Crystal record: Li3VTe3S (R3m)

This crystal was derived from Li3NbS4 (P-43m) by replacing 75% of the S by Te in an ordered pattern, then replacing Nb by V.

VASP relaxed the cell in PBEsol, with PBE PAW potentials (Li_sv, S, V_sv, Te), a 520 eV cutoff, Gaussian smearing of 0.02 eV. That geometry also served for the hybrid HSE06 (VASP), r2SCAN+SOC (VASP) and PBEsol+SOC (GPAW).

Computing times, on virtual CPUs of a shared server
Method | k-points | One run
PBEsol (VASP) | 4×4×4 | not given
PBEsol+SOC (GPAW) | 4×4×4 | 83 s on 2 CPUs
r2SCAN+SOC (VASP) | 4×4×4 | not given
HSE06 (VASP) | 2×2×2 | not given
One run is the wall time to compute the 8-atom cell from scratch, at fixed geometry with those k-points, plus any analysis of its bands, orbitals and charges, which differs between methods.

The formation energy's elemental references include the S8 molecule.

{"space_group": "R3m (No. 160, hexagonal axes)", "abc_angstrom": [8.334, 8.334, 12.178], "angles": [90, 90, 120], "sites": [["Li", "9b", 0.3379, 0.169, 0.1674], ["Te", "9b", 0.1649, 0.3298, 0.0607], ["S", "3a", 0, 0, 0.82], ["V", "3a", 0, 0, 0.9955]]}

V has 1 S at 2.14 and 3 Te at 2.51 Å.

Property | Method and value
Band gap (eV) | PBEsol gives 0.70, HSE06 gives 1.69, r2SCAN+SOC gives 0.89, PBEsol+SOC gives 0.61
Formation energy (eV/atom) | PBEsol gives −0.687
Volume per atom (Å³) | PBEsol gives 30.52
Bulk modulus (GPa) | PBEsol gives 10
Harmonic-mean electron mass (m_e) | PBEsol gives 1.676, PBEsol+SOC gives 1.646
Harmonic-mean hole mass (m_e) | PBEsol gives 0.78, PBEsol+SOC gives 0.80

In PBEsol the gap is indirect; the valence edge is mainly Te p; the conduction edge is mainly V d. Local-orbital PBE in the program CP2K disagrees on the volume per atom, giving 33.27 Å³.

At 0 K, PBEsol finds no imaginary vibration at the zone centre, though the machine-learned potential SevenNet-l3i5 finds a vibration that is very soft or unstable.